Orthorhombic Dy3Co4Sn4 from first principles

The starting structure is that of Hf3Ni4Ge4 (Immm), with Hf replaced by Dy, Ni replaced by Co, and Ge replaced by Sn.

VASP relaxed the atoms and the lattice in PBE, with PBE PAW potentials (Co, Sn_d, Dy_3), a 520 eV cutoff, Gaussian smearing of 0.1 eV and 6×6×6 k-points along the computed cell's own vectors. The spins are collinear and spin–orbit coupling is left out, so no moment has an orbital part. An atom's moment is the part within a sphere round it, so the atoms' moments needn't add up to the cell's. In a test, such moments on V to Ni lay typically 0.2 to 0.4 μB from measured ordered moments. In a test, a search of spin orders like the one below ended with antiparallel spins for three in four known antiferromagnets, and with parallel ones for seven in eight ferromagnets.

Computing times, on virtual CPUs of a shared server
Method | k-points | Work | Runs | Total CPU time
PBE (VASP) | 6×6×6 | 1 cell of 11 atoms, relaxed | 8 | 14 h
A total includes any relaxation, mostly from another method's geometry, and further runs for band edges, spin states, other properties or references, whose cells and meshes can differ.

The 4f electrons of Dy are frozen in the core, as in Dy³⁺, so no computed moment includes theirs. By Hund's rules the free ion has 10 μB, from spin and orbit together, and a crystal's field can lower that. The PBE formation energy is against the pure elements, each relaxed by the same method, and has no fitted corrections. In a test on known compounds, such values lay typically 0.05 eV per atom from measured enthalpies, and over 0.18 in one case of ten. It doesn't show whether the crystal is stable against other compounds.

The crystal is orthorhombic (Immm). Its 11-atom cell in fractional coordinates:
a, b, c = 4.495, 6.925, 8.206 Å; α, β, γ = 114.95°, 105.9°, 90°
Co 0.1761 0.5031 0.3522
Co 0.8239 0.4969 0.6478
Co 0.1761 0.8492 0.3522
Co 0.8239 0.1508 0.6478
Sn 0.279 0.279 0.558
Sn 0 0.2058 0
Sn 0 0.7942 0
Sn 0.721 0.721 0.442
Dy 0.3699 0.8699 0.7399
Dy 0.6301 0.1301 0.2601
Dy 0.5 0.5 0

Spin moments in μB, without the 4f electrons of Dy, in the same order of atoms:
PBE: 1.21 1.21 1.21 1.21 −0.03 0.00 0.00 −0.03 −0.09 −0.09 0.01

Net spin moment of the 11-atom cell, without the 4f electrons of Dy: PBE gives 4.52 μB
Formation energy: PBE gives −0.362 eV/atom
Volume: PBE gives 20.07 Å³ per atom

In PBE the state given has parallel spins, and no gap or one of under 0.1 eV. Its spins started with sizes of 2.5 μB on Co. The crystal was first relaxed from a start with parallel spins, and two other patterns of signs were then tried at that geometry. The first state is the one given. The nearest other had antiparallel spins that cancel, and lay within 1 meV per atom of Co of it, above or below. So small a difference leaves the true order open. The relaxation kept the symmetry of the atoms and their starting spins. Any distortions of under 0.02 Å were then averaged out.